Trigonal TaMo3S5Te3 from first principles

TaMo3S5Te3 was built from TaW3S5Te3 (P3m1; itself made from WS2 by substitution) by replacing W by Mo.

How was it computed?
Structure relaxed by r2SCAN+D3(BJ) in the program VASP. Also run on that structure: the hybrid HSE06+D3(BJ) (VASP).

Computing times, on virtual CPUs of a shared Intel Xeon server
Method | k-points | One run
r2SCAN+D3(BJ) (VASP) | 12×12×1 | 6.8 min on 2 CPUs
SCAN+rVV10 (VASP) | 12×12×1 | 4.3 min on 8 CPUs
HSE06+D3(BJ) (VASP) | 12×12×1 | 40 min on 16 CPUs
One run is the wall time to compute the 12-atom cell from scratch, at fixed geometry with those k-points, plus any analysis of its bands, orbitals and charges, which differs between methods. HSE06+D3(BJ) (VASP) takes its exact exchange from every second k-point along each axis.

The formation energy's elemental references include the S8 molecule. HSE06+D3(BJ) tends to make a metal's bands too wide and its moments too large, so a GGA is often nearer to measurement. The density of states is a broadened average over interpolated bands, and can be 20% or more from the value at the Fermi level itself.

What does the calculation predict?
Property | Method and value
Formation energy (eV/atom) | r2SCAN+D3(BJ) gives −0.777
Volume per atom (Å³) | r2SCAN+D3(BJ) gives 20.83
Density of states within 0.4 eV of E_F (states/eV per atom) | r2SCAN+D3(BJ) gives 0.21, HSE06+D3(BJ) gives 0.16

It has no band gap in r2SCAN+D3(BJ), and the states at the Fermi level are mainly Ta d and S p. It has none in HSE06+D3(BJ) either.

Where are the atoms?
The crystal is trigonal (P3m1). Its primitive cell in fractional coordinates:
a, b, c = 3.34, 3.34, 25.868 Å; α, β, γ = 90°, 90°, 120°
S 0.6667 0.3333 0.3151
S 0.6667 0.3333 0.4345
S 0 0 0.1981
S 0.6667 0.3333 0.8017
S 0 0 0.6875
Te 0 0 0.0682
Te 0 0 0.5577
Te 0.6667 0.3333 0.9315
Ta 0 0 0.3746
Mo 0.6667 0.3333 0.1414
Mo 0.6667 0.3333 0.6314
Mo 0 0 0.8582